Magnetic moments of Eu3Pd7BC (P63/mmc)

The starting structure is that of Gd3Ni7B2 (Cmcm), with Gd replaced by Eu, the B on one of its sites replaced by C, and Ni replaced by Pd.

Method
VASP relaxed the atoms and the lattice in PBE+U, with PBE PAW potentials (B, C, Pd, Eu), a 520 eV cutoff, Gaussian smearing of 0.1 eV, U = 6 eV on Eu f and 6×6×2 k-points along the computed cell's own vectors. The spins are collinear and spin–orbit coupling is left out, so no moment has an orbital part. An atom's moment is the part within a sphere round it, so the atoms' moments needn't add up to the cell's. In a test, a search of spin orders like the one below ended with antiparallel spins for three in four known antiferromagnets, and with parallel ones for seven in eight ferromagnets.

Computing times, on virtual CPUs of a shared Intel Xeon server
Method | k-points | Work | Runs | Total CPU time
PBE+U (VASP) | 6×6×2 | 1 cell of 24 atoms, relaxed | 4 | 30 h
A total includes any relaxation, mostly from another method's geometry, and further runs for band edges, spin states, other properties or references, whose cells and meshes can differ.

The PBE+U formation energy is against the pure elements, each relaxed by the same method, and has no fitted corrections. In a test on known compounds, such values lay typically 0.05 eV per atom from measured enthalpies, and over 0.18 in one case of ten. It doesn't show whether the crystal is stable against other compounds.

Structure
The crystal is hexagonal, P63/mmc (No. 194), with a = 5.640 Å, c = 15.431 Å. These and the sites are of the conventional cell, and the computed one has 24 atoms.

Element | Site | Position | Spin moment in PBE+U (μB)
B | 2d | 2/3, 1/3, 1/4 | −0.01
C | 2b | 0, 0, 1/4 | −0.01
Pd | 12k | 0.3315, 0.1658, 0.1573 | −0.02
Pd | 2a | 0, 0, 0 | −0.04
Eu | 4f | 1/3, 2/3, 0.0325 | 6.76
Eu | 2c | 1/3, 2/3, 1/4 | 6.74

Results
Property | Method and value
Net spin moment of the 24-atom cell | PBE+U gives 42.45 μB
Formation energy | PBE+U gives −0.419 eV/atom
Volume | PBE+U gives 17.71 Å³ per atom

In PBE+U the state given has parallel spins, and no gap or one of under 0.1 eV. Its spins started with sizes of 7 μB on Eu. The crystal was first relaxed from a start with parallel spins, and two other patterns of signs were then tried at that geometry. The first state is the one given. The nearest other had antiparallel spins that don't cancel, with a net moment of 28.49 μB for this cell, and lay 4 meV per atom of Eu above it. So small a difference leaves the true order open. The relaxation kept the symmetry of the atoms and their starting spins. Any distortions of under 0.02 Å were then averaged out. The crystal started in the space group Cmcm and ended in P63/mmc.